Computed properties of Mg4Mn3RuAl4 (Immm)

This crystal was built from MgRuGa (Pmmm) by replacing Ga by Al, then replacing 75% of the Ru by Mn in an ordered pattern.

How was it computed?
Structure relaxed by PBEsol in a DFT program. Relaxed separately: the machine-learned potential MACE-MPA-0 and r2SCAN.

Computing times, on virtual CPUs of a shared AMD EPYC server
Method | k-points | One run
PBEsol | 6×6×6 | 99 s on 1 CPU
r2SCAN | 6×6×6 | 58 s on 2 CPUs
MACE-MPA-0 | n/a | under 1 s on 1 CPU
PBEsol+DMFT (w2dynamics) | 8×8×8 | not given
One run is the wall time to compute the 12-atom cell from scratch, at fixed geometry with those k-points, plus any analysis of its bands, orbitals and charges, which differs between methods. DMFT's k-points and times are for primitive cells, which can have fewer atoms, and one run covers its bands and all the iterations of its loop.

The formation energy's elemental references include antiferromagnetic fcc Mn. The density of states is a broadened average over interpolated bands, and can be 20% or more from the value at the Fermi level itself. Bulk Mg4Mn3RuAl4 was computed with parallel spins. At its relaxed geometry under PBEsol, the lower of two antiparallel starts ends about 20 meV per magnetic atom higher, and no other order was tried.

Where are the atoms?
The crystal is orthorhombic (Immm). Its primitive cell in POSCAR format:
Mg4Mn3RuAl4
1.0
0 0 -5.5939
-4.163 -4.669 2.7969
-4.163 4.669 -2.7969
Mg Al Mn Ru
4 4 3 1
Direct
0.9969 0.0004 0.9996
0.0031 0.4996 0.5004
0.504 0.0004 0.9996
0.496 0.4996 0.5004
0.2547 0.4984 0.9984
0.2547 0.0016 0.5016
0.7453 0.4984 0.9984
0.7453 0.0016 0.5016
0 0.25 0.75
0 0.75 0.25
0.5 0.25 0.75
0.5 0.75 0.25

What does the calculation predict?
Property | Method and value
Formation energy (eV/atom) | PBEsol gives 0.069, MACE-MPA-0 gives −0.021
Spin moment per atom (μB) | PBEsol gives 0.55, r2SCAN gives 0.77
Volume per atom (Å³) | PBEsol gives 18.12, MACE-MPA-0 gives 18.80
Bulk modulus (GPa) | PBEsol gives 73, MACE-MPA-0 gives 67
Density of states within 0.4 eV of E_F (states/eV per atom) | PBEsol gives 0.67, r2SCAN gives 0.48

It has no band gap in PBEsol. Dynamical mean-field theory (PBEsol+DMFT in w2dynamics; U = 6 eV and J = 0.76 eV on Mn d; U = 4.7 eV and J = 0.62 eV on Ru d) describes the paramagnet at 600 K. Such results depend on U and J. The paramagnet is a bad metal, in which d electrons of Mn scatter too strongly to form quasiparticles, so it has no mass enhancement. It has unscreened d moments of up to 2.8 μB.

What is known of its stability?
At 0 K, PBEsol finds no imaginary vibration at the zone centre. In PBEsol it is unstable against its elements.